Relaxed structures: V3Mo3Si2

Shear strain was applied to V3Mo3Si2 between [1-100] and [0001]. The strain is the decrease of the right angle between them, in hundredths of a radian. Indices refer to the conventional cell of the ordered crystal (R32). On the cubic axes of the simpler crystal in which V and Mo aren't told apart, [0001] is of the type <111> and [1-100] is of the type <211>. Only the atoms relaxed in the strained cells.

V3Mo3Si2 (R32), relaxed in r2SCAN:
{"group": "R32", "cell": {"a": 6.753, "c": 8.27}, "sites": [["Mo", "9e", 0, 0.7505, 0.5], ["Si", "6c", 0, 0, 0.2432], ["V", "9d", 0, 0.2513, 0]]}

V3Mo3Si2 (R32), relaxed in PBEsol:
{"group": "R32", "cell": {"a": 6.72, "c": 8.225}, "sites": [["Mo", "9e", 0, 0.7507, 0.5], ["Si", "6c", 0, 0, 0.2432], ["V", "9d", 0, 0.2516, 0]]}

V3Mo3Si2 (R32), relaxed in HSE06:
{"group": "R32", "cell": {"a": 6.722, "c": 8.232}, "sites": [["Mo", "9e", 0, 0.7505, 0.5], ["Si", "6c", 0, 0, 0.2427], ["V", "9d", 0, 0.2507, 0]]}

V3Mo3Si2 (R32), +1.8% shear strain between [1-100] and [0001], relaxed in r2SCAN:
{"group": "C2", "cell": {"a": 6.81, "b": 6.754, "c": 4.735, "beta": 90.36}, "sites": [["Mo", "2b", 0, 0.7497, 0.5], ["Mo", "4c", 0.1247, 0.3752, 0.2507], ["Si", "4c", 0.2432, 0, 0.2433], ["V", "2a", 0, 0.7487, 0], ["V", "4c", 0.1254, 0.1256, 0.7484]]}

V3Mo3Si2 (R32), +1.8% shear strain between [1-100] and [0001], relaxed in PBEsol:
{"group": "C2", "cell": {"a": 6.774, "b": 6.72, "c": 4.711, "beta": 90.38}, "sites": [["Mo", "2b", 0, 0.7495, 0.5], ["Mo", "4c", 0.1246, 0.3753, 0.2508], ["Si", "4c", 0.2431, 0, 0.2433], ["V", "2a", 0, 0.7484, 0], ["V", "4c", 0.1255, 0.1257, 0.7481]]}

V3Mo3Si2 (R32), +1.8% shear strain between [1-100] and [0001], relaxed in HSE06:
{"group": "C2", "cell": {"a": 6.779, "b": 6.722, "c": 4.713, "beta": 90.34}, "sites": [["Mo", "2b", 0, 0.7497, 0.5], ["Mo", "4c", 0.1247, 0.3753, 0.2508], ["Si", "4c", 0.2426, 0, 0.2428], ["V", "2a", 0, 0.7492, 0], ["V", "4c", 0.1251, 0.1253, 0.7489]]}

V3Mo3Si2 (R32), +3.6% shear strain between [1-100] and [0001], relaxed in r2SCAN:
{"group": "C2", "cell": {"a": 6.868, "b": 6.754, "c": 4.694, "beta": 90.7}, "sites": [["Mo", "2b", 0, 0.7499, 0.5], ["Mo", "4c", 0.1246, 0.3751, 0.2508], ["Si", "4c", 0.2431, 0.0001, 0.2434], ["V", "2a", 0, 0.7486, 0], ["V", "4c", 0.1251, 0.1256, 0.748]]}

V3Mo3Si2 (R32), +3.6% shear strain between [1-100] and [0001], relaxed in PBEsol:
{"group": "C2", "cell": {"a": 6.832, "b": 6.72, "c": 4.67, "beta": 90.72}, "sites": [["Mo", "2b", 0, 0.7497, 0.5], ["Mo", "4c", 0.1245, 0.3752, 0.2509], ["Si", "4c", 0.243, 0.0001, 0.2434], ["V", "2a", 0, 0.7483, 0], ["V", "4c", 0.1253, 0.1257, 0.7479]]}

V3Mo3Si2 (R32), +3.6% shear strain between [1-100] and [0001], relaxed in HSE06:
{"group": "C2", "cell": {"a": 6.836, "b": 6.722, "c": 4.672, "beta": 90.69}, "sites": [["Mo", "2b", 0, 0.7499, 0.5], ["Mo", "4c", 0.1247, 0.3752, 0.2509], ["Si", "4c", 0.2425, 0.0001, 0.2428], ["V", "2a", 0, 0.7492, 0], ["V", "4c", 0.1248, 0.1252, 0.7484]]}

V3Mo3Si2 (R32), +5.4% shear strain between [1-100] and [0001], relaxed in r2SCAN:
{"group": "C2", "cell": {"a": 6.925, "b": 6.754, "c": 4.654, "beta": 91.05}, "sites": [["Mo", "2b", 0, 0.7501, 0.5], ["Mo", "4c", 0.1245, 0.375, 0.2509], ["Si", "4c", 0.243, 0.0001, 0.2435], ["V", "2a", 0, 0.7485, 0], ["V", "4c", 0.1249, 0.1256, 0.7477]]}

V3Mo3Si2 (R32), +5.4% shear strain between [1-100] and [0001], relaxed in PBEsol:
{"group": "C2", "cell": {"a": 6.889, "b": 6.72, "c": 4.63, "beta": 91.06}, "sites": [["Mo", "2b", 0, 0.7499, 0.5], ["Mo", "4c", 0.1244, 0.375, 0.251], ["Si", "4c", 0.2429, 0.0001, 0.2435], ["V", "2a", 0, 0.7483, 0], ["V", "4c", 0.125, 0.1257, 0.7475]]}

V3Mo3Si2 (R32), +5.4% shear strain between [1-100] and [0001], relaxed in HSE06:
{"group": "C2", "cell": {"a": 6.893, "b": 6.722, "c": 4.632, "beta": 91.03}, "sites": [["Mo", "2b", 0, 0.7501, 0.5], ["Mo", "4c", 0.1247, 0.3751, 0.2511], ["Si", "4c", 0.2424, 0.0002, 0.2428], ["V", "2a", 0, 0.749, 0], ["V", "4c", 0.1246, 0.1251, 0.748]]}
